Crystal record: ZrTa5Mo6 (Immm)

The starting structure is a calculated one from the Alexandria database (agm006134018).

We optimised the atoms and lattice with plane-wave r2SCAN in our DFT code, keeping the symmetry. We then ran the hybrid HSE06 (our DFT code) on the result. For comparison we relaxed it with PBEsol (our DFT code).

Computing times, on virtual CPUs of a shared AMD EPYC server
Method | k-points | One run
r2SCAN (our DFT code) | 7×7×7 | 1.9 min on 1 CPU
r2SCAN (VASP) | 7×7×7 | not given
PBEsol (our DFT code) | 7×7×7 | 61 s on 1 CPU
r2SCAN+D3(BJ)+SOC (our DFT code) | 7×7×7 | 2 min on 4 CPUs
HSE06 (our DFT code) | 7×7×7 | 1.9 min on 16 CPUs
HSE03 (our DFT code) | 7×7×7 | 96 s on 16 CPUs
One run is the wall time to compute the 12-atom cell from scratch, at fixed geometry with those k-points, plus any analysis of its bands, orbitals and charges, which differs between methods.

HSE06 tends to make a metal's bands too wide and its moments too large, so a GGA is often nearer to measurement. The density of states is a broadened average over interpolated bands, and can be 20% or more from the value at the Fermi level itself.

The crystal is orthorhombic (Immm). Its primitive cell in extended XYZ format, in Å:
12
Lattice="-4.5699 0 0 0 -6.4746 0 -2.285 -3.2373 6.8545" pbc="T T T"
Zr 0 0 0
Mo -2.285 -1.65 0
Mo -2.285 -4.825 0
Mo -4.57 -4.84 2.312
Mo -2.285 -4.871 4.543
Mo -4.57 -1.634 2.312
Mo -2.285 -8.078 4.543
Ta 0 -3.237 0
Ta -4.57 -6.475 4.569
Ta -2.285 -3.237 2.286
Ta -2.285 -6.475 2.304
Ta -4.57 -3.237 4.551

Formation energy (eV/atom): r2SCAN gives −0.135, PBEsol gives −0.141
Volume per atom (Å³): r2SCAN gives 16.90, PBEsol gives 16.55
Bulk modulus (GPa): PBEsol gives 230
Density of states within 0.4 eV of E_F (states/eV per atom): r2SCAN gives 0.89, HSE06 gives 0.79, PBEsol gives 0.87
Shear modulus (GPa): PBEsol gives 70
Debye temperature from elasticity (K): PBEsol gives 304

It has no band gap in r2SCAN, and the states at the Fermi level are mainly Mo d and Ta d. It has none in HSE06 or HSE03 either. The machine-learned potential PET-OMat-S disagrees on the shear modulus, giving 50 GPa.

At 0 K, PBEsol finds no imaginary vibration at the zone centre.